Relaxed structures: Sc4SbTe4

A uniaxial stress strained Sc4SbTe4 along [001]. Positive strain is tensile. Indices refer to the conventional cell of the ordered crystal (C2/m). The atoms and the rest of the lattice relaxed, so that the only stress is the imposed one.

Sc4SbTe4 (C2/m), relaxed in r2SCAN:
{"group": "C2/m", "cell": {"a": 13.811, "b": 4.14, "c": 10.192, "beta": 120.08}, "sites": [["Sb", "2a", 0, 0, 0], ["Sc", "4i", 0.097, 0.5, 0.9011], ["Sc", "4i", 0.1992, 0, 0.3033], ["Te", "4i", 0.1003, 0.5, 0.4001], ["Te", "4i", 0.1983, 0, 0.7984]]}

Sc4SbTe4 (C2/m), relaxed in PBEsol:
{"group": "C2/m", "cell": {"a": 13.566, "b": 4.069, "c": 10.007, "beta": 120.02}, "sites": [["Sb", "2a", 0, 0, 0], ["Sc", "4i", 0.0997, 0.5, 0.9029], ["Sc", "4i", 0.1981, 0, 0.305], ["Te", "4i", 0.0965, 0.5, 0.4026], ["Te", "4i", 0.1958, 0, 0.7928]]}

Sc4SbTe4 (C2/m), relaxed in HSE06:
{"group": "C2/m", "cell": {"a": 13.757, "b": 4.122, "c": 10.155, "beta": 120.14}, "sites": [["Sb", "2a", 0, 0, 0], ["Sc", "4i", 0.0975, 0.5, 0.9018], ["Sc", "4i", 0.199, 0, 0.3033], ["Te", "4i", 0.0998, 0.5, 0.4003], ["Te", "4i", 0.1977, 0, 0.7975]]}

Sc4SbTe4 (C2/m), relaxed in HISS:
{"group": "C2/m", "cell": {"a": 13.756, "b": 4.125, "c": 10.155, "beta": 120.08}, "sites": [["Sb", "2a", 0, 0, 0], ["Sc", "4i", 0.0967, 0.5, 0.901], ["Sc", "4i", 0.1993, 0, 0.303], ["Te", "4i", 0.1007, 0.5, 0.4001], ["Te", "4i", 0.1987, 0, 0.7993]]}

Sc4SbTe4 (C2/m), -2% uniaxial strain along [001], relaxed in r2SCAN:
{"group": "C2/m", "cell": {"a": 13.793, "b": 4.16, "c": 9.987, "beta": 119.37}, "sites": [["Sb", "2a", 0, 0, 0], ["Sc", "4i", 0.0971, 0.5, 0.9003], ["Sc", "4i", 0.1984, 0, 0.3038], ["Te", "4i", 0.0995, 0.5, 0.4023], ["Te", "4i", 0.1991, 0, 0.7982]]}

Sc4SbTe4 (C2/m), -2% uniaxial strain along [001], relaxed in PBEsol:
{"group": "C2/m", "cell": {"a": 13.547, "b": 4.092, "c": 9.807, "beta": 119.31}, "sites": [["Sb", "2a", 0, 0, 0], ["Sc", "4i", 0.0998, 0.5, 0.9024], ["Sc", "4i", 0.1975, 0, 0.3055], ["Te", "4i", 0.0958, 0.5, 0.4046], ["Te", "4i", 0.1966, 0, 0.7925]]}

Sc4SbTe4 (C2/m), -2% uniaxial strain along [001], relaxed in HSE06:
{"group": "C2/m", "cell": {"a": 13.732, "b": 4.142, "c": 9.951, "beta": 119.41}, "sites": [["Sb", "2a", 0, 0, 0], ["Sc", "4i", 0.0975, 0.5, 0.9009], ["Sc", "4i", 0.1981, 0, 0.304], ["Te", "4i", 0.099, 0.5, 0.4028], ["Te", "4i", 0.1987, 0, 0.7973]]}

Sc4SbTe4 (C2/m), -2% uniaxial strain along [001], relaxed in HISS:
{"group": "C2/m", "cell": {"a": 13.731, "b": 4.145, "c": 9.952, "beta": 119.36}, "sites": [["Sb", "2a", 0, 0, 0], ["Sc", "4i", 0.0967, 0.5, 0.8999], ["Sc", "4i", 0.1982, 0, 0.3036], ["Te", "4i", 0.0998, 0.5, 0.4027], ["Te", "4i", 0.1998, 0, 0.7992]]}

Sc4SbTe4 (C2/m), -1% uniaxial strain along [001], relaxed in r2SCAN:
{"group": "C2/m", "cell": {"a": 13.802, "b": 4.15, "c": 10.089, "beta": 119.73}, "sites": [["Sb", "2a", 0, 0, 0], ["Sc", "4i", 0.0971, 0.5, 0.9007], ["Sc", "4i", 0.1988, 0, 0.3035], ["Te", "4i", 0.0999, 0.5, 0.4012], ["Te", "4i", 0.1987, 0, 0.7982]]}

Sc4SbTe4 (C2/m), -1% uniaxial strain along [001], relaxed in PBEsol:
{"group": "C2/m", "cell": {"a": 13.555, "b": 4.08, "c": 9.907, "beta": 119.66}, "sites": [["Sb", "2a", 0, 0, 0], ["Sc", "4i", 0.0998, 0.5, 0.9027], ["Sc", "4i", 0.1977, 0, 0.3053], ["Te", "4i", 0.0961, 0.5, 0.4037], ["Te", "4i", 0.1962, 0, 0.7926]]}

Sc4SbTe4 (C2/m), -1% uniaxial strain along [001], relaxed in HSE06:
{"group": "C2/m", "cell": {"a": 13.743, "b": 4.132, "c": 10.053, "beta": 119.77}, "sites": [["Sb", "2a", 0, 0, 0], ["Sc", "4i", 0.0975, 0.5, 0.9014], ["Sc", "4i", 0.1985, 0, 0.3037], ["Te", "4i", 0.0994, 0.5, 0.4016], ["Te", "4i", 0.1982, 0, 0.7974]]}

Sc4SbTe4 (C2/m), -1% uniaxial strain along [001], relaxed in HISS:
{"group": "C2/m", "cell": {"a": 13.742, "b": 4.135, "c": 10.054, "beta": 119.72}, "sites": [["Sb", "2a", 0, 0, 0], ["Sc", "4i", 0.0967, 0.5, 0.9005], ["Sc", "4i", 0.1987, 0, 0.3033], ["Te", "4i", 0.1002, 0.5, 0.4014], ["Te", "4i", 0.1992, 0, 0.7992]]}

Sc4SbTe4 (C2/m), +1% uniaxial strain along [001], relaxed in r2SCAN:
{"group": "C2/m", "cell": {"a": 13.828, "b": 4.13, "c": 10.293, "beta": 120.45}, "sites": [["Sb", "2a", 0, 0, 0], ["Sc", "4i", 0.0971, 0.5, 0.9017], ["Sc", "4i", 0.1998, 0, 0.3029], ["Te", "4i", 0.1007, 0.5, 0.3987], ["Te", "4i", 0.1977, 0, 0.7985]]}

Sc4SbTe4 (C2/m), +1% uniaxial strain along [001], relaxed in PBEsol:
{"group": "C2/m", "cell": {"a": 13.579, "b": 4.058, "c": 10.107, "beta": 120.38}, "sites": [["Sb", "2a", 0, 0, 0], ["Sc", "4i", 0.0996, 0.5, 0.9032], ["Sc", "4i", 0.1985, 0, 0.3046], ["Te", "4i", 0.0969, 0.5, 0.4015], ["Te", "4i", 0.1954, 0, 0.793]]}

Sc4SbTe4 (C2/m), +1% uniaxial strain along [001], relaxed in HSE06:
{"group": "C2/m", "cell": {"a": 13.773, "b": 4.112, "c": 10.256, "beta": 120.5}, "sites": [["Sb", "2a", 0, 0, 0], ["Sc", "4i", 0.0975, 0.5, 0.9023], ["Sc", "4i", 0.1996, 0, 0.3029], ["Te", "4i", 0.1004, 0.5, 0.3989], ["Te", "4i", 0.1972, 0, 0.7977]]}

Sc4SbTe4 (C2/m), +1% uniaxial strain along [001], relaxed in HISS:
{"group": "C2/m", "cell": {"a": 13.772, "b": 4.116, "c": 10.257, "beta": 120.45}, "sites": [["Sb", "2a", 0, 0, 0], ["Sc", "4i", 0.0966, 0.5, 0.9016], ["Sc", "4i", 0.1999, 0, 0.3026], ["Te", "4i", 0.1012, 0.5, 0.3986], ["Te", "4i", 0.1981, 0, 0.7995]]}

Sc4SbTe4 (C2/m), +2% uniaxial strain along [001], relaxed in r2SCAN:
{"group": "C2/m", "cell": {"a": 13.842, "b": 4.123, "c": 10.395, "beta": 120.8}, "sites": [["Sb", "2a", 0, 0, 0], ["Sc", "4i", 0.097, 0.5, 0.9021], ["Sc", "4i", 0.2003, 0, 0.3026], ["Te", "4i", 0.1013, 0.5, 0.3974], ["Te", "4i", 0.1972, 0, 0.7987]]}

Sc4SbTe4 (C2/m), +2% uniaxial strain along [001], relaxed in PBEsol:
{"group": "C2/m", "cell": {"a": 13.593, "b": 4.048, "c": 10.207, "beta": 120.73}, "sites": [["Sb", "2a", 0, 0, 0], ["Sc", "4i", 0.0995, 0.5, 0.9035], ["Sc", "4i", 0.199, 0, 0.3043], ["Te", "4i", 0.0974, 0.5, 0.4003], ["Te", "4i", 0.195, 0, 0.7933]]}

Sc4SbTe4 (C2/m), +2% uniaxial strain along [001], relaxed in HSE06:
{"group": "C2/m", "cell": {"a": 13.791, "b": 4.104, "c": 10.357, "beta": 120.86}, "sites": [["Sb", "2a", 0, 0, 0], ["Sc", "4i", 0.0974, 0.5, 0.9028], ["Sc", "4i", 0.2002, 0, 0.3025], ["Te", "4i", 0.101, 0.5, 0.3975], ["Te", "4i", 0.1966, 0, 0.7979]]}

Sc4SbTe4 (C2/m), +2% uniaxial strain along [001], relaxed in HISS:
{"group": "C2/m", "cell": {"a": 13.79, "b": 4.108, "c": 10.359, "beta": 120.82}, "sites": [["Sb", "2a", 0, 0, 0], ["Sc", "4i", 0.0966, 0.5, 0.9021], ["Sc", "4i", 0.2006, 0, 0.3022], ["Te", "4i", 0.1019, 0.5, 0.397], ["Te", "4i", 0.1975, 0, 0.7996]]}

Sc4SbTe4 (C2/m), +2% uniaxial strain along [001], other dimensions held, relaxed in r2SCAN:
{"group": "C2/m", "cell": {"a": 13.88, "b": 4.14, "c": 10.395, "beta": 120.57}, "sites": [["Sb", "2a", 0, 0, 0], ["Sc", "4i", 0.0965, 0.5, 0.9016], ["Sc", "4i", 0.2004, 0, 0.3023], ["Te", "4i", 0.1018, 0.5, 0.3973], ["Te", "4i", 0.198, 0, 0.8]]}

Sc4SbTe4 (C2/m), +2% uniaxial strain along [001], other dimensions held, relaxed in PBEsol:
{"group": "C2/m", "cell": {"a": 13.634, "b": 4.069, "c": 10.207, "beta": 120.51}, "sites": [["Sb", "2a", 0, 0, 0], ["Sc", "4i", 0.0989, 0.5, 0.9029], ["Sc", "4i", 0.1991, 0, 0.3039], ["Te", "4i", 0.0981, 0.5, 0.4001], ["Te", "4i", 0.1958, 0, 0.7947]]}

Sc4SbTe4 (C2/m), +2% uniaxial strain along [001], other dimensions held, relaxed in HSE06:
{"group": "C2/m", "cell": {"a": 13.825, "b": 4.122, "c": 10.357, "beta": 120.62}, "sites": [["Sb", "2a", 0, 0, 0], ["Sc", "4i", 0.0968, 0.5, 0.9023], ["Sc", "4i", 0.2003, 0, 0.3022], ["Te", "4i", 0.1016, 0.5, 0.3974], ["Te", "4i", 0.1975, 0, 0.7993]]}

Sc4SbTe4 (C2/m), +2% uniaxial strain along [001], other dimensions held, relaxed in HISS:
{"group": "C2/m", "cell": {"a": 13.826, "b": 4.125, "c": 10.359, "beta": 120.58}, "sites": [["Sb", "2a", 0, 0, 0], ["Sc", "4i", 0.0961, 0.5, 0.9016], ["Sc", "4i", 0.2006, 0, 0.302], ["Te", "4i", 0.1024, 0.5, 0.397], ["Te", "4i", 0.1984, 0, 0.801]]}
